Orthorhombic Nd3CoB5P2 from first principles

The starting structure is that of Ho3MnB7 (Cmcm), with Ho replaced by Nd, Mn replaced by Co, and the B on one of its sites replaced by P.

VASP relaxed the atoms and the lattice in PBE, with PBE PAW potentials (B, P, Co, Nd_3), a 520 eV cutoff, Gaussian smearing of 0.1 eV and 7×7×3 k-points along the computed cell's own vectors. The spins are collinear and spin–orbit coupling is left out, so no moment has an orbital part. An atom's moment is the part within a sphere round it, so the atoms' moments needn't add up to the cell's. In a test, such moments on V to Ni lay typically 0.2 to 0.4 μB from measured ordered moments. In a test, a search of spin orders like the one below ended with antiparallel spins for three in four known antiferromagnets, and with parallel ones for seven in eight ferromagnets.

Computing times, on virtual CPUs of a shared Intel Xeon server
Method | k-points | Work | Runs | Total CPU time
PBE (VASP) | 7×7×3 | 1 cell of 22 atoms, relaxed | 5 | 2.9 h
A total includes any relaxation, mostly from another method's geometry, and further runs for band edges, spin states, other properties or references, whose cells and meshes can differ.

A machine-learned potential finds that the relaxed structure, once disturbed, distorts and gains about 16 meV per atom or more. The 4f electrons of Nd are frozen in the core, as in Nd³⁺, so no computed moment includes theirs. By Hund's rules the free ion has 3.27 μB, from spin and orbit together, and a crystal's field can lower that. The PBE formation energy is against the pure elements, each relaxed by the same method, and has no fitted corrections. In a test on known compounds, such values lay typically 0.05 eV per atom from measured enthalpies, and over 0.18 in one case of ten. It doesn't show whether the crystal is stable against other compounds.

The crystal is orthorhombic, Cmcm (No. 63), with a = 3.685 Å, b = 16.895 Å, c = 9.900 Å. These and the sites are of the conventional cell, and the computed one has 22 atoms.

Element | Site | Position | Spin moment in PBE, without the 4f electrons of Nd (μB)
B | 8f | 0, 0.2697, 0.0231 | 0.01
B | 8f | 0, 0.4827, 0.0890 | 0.01
B | 4c | 0, 0.5282, 1/4 | 0.01
P | 8f | 0, 0.3668, 0.1321 | 0.02
Co | 4c | 0, 0.0448, 3/4 | 0.86
Nd | 8f | 0, 0.1025, 0.0723 | 0.00
Nd | 4c | 0, 0.2415, 3/4 | −0.02

Property | Method and value
Net spin moment of the 22-atom cell, without the 4f electrons of Nd | PBE gives 1.82 μB
Formation energy | PBE gives −0.337 eV/atom
Volume | PBE gives 14.01 Å³ per atom

In PBE the state given has parallel spins, and no gap or one of under 0.1 eV. Its spins started with sizes of 2.5 μB on Co. The crystal was first relaxed from a start with parallel spins, and one other pattern of signs was then tried at that geometry. The first state is the one given. The other had antiparallel spins that cancel, and lay 26 meV per atom of Co above it. An order that wasn't tried may lie lower. The relaxation kept the symmetry of the atoms and their starting spins. Any distortions of under 0.02 Å were then averaged out.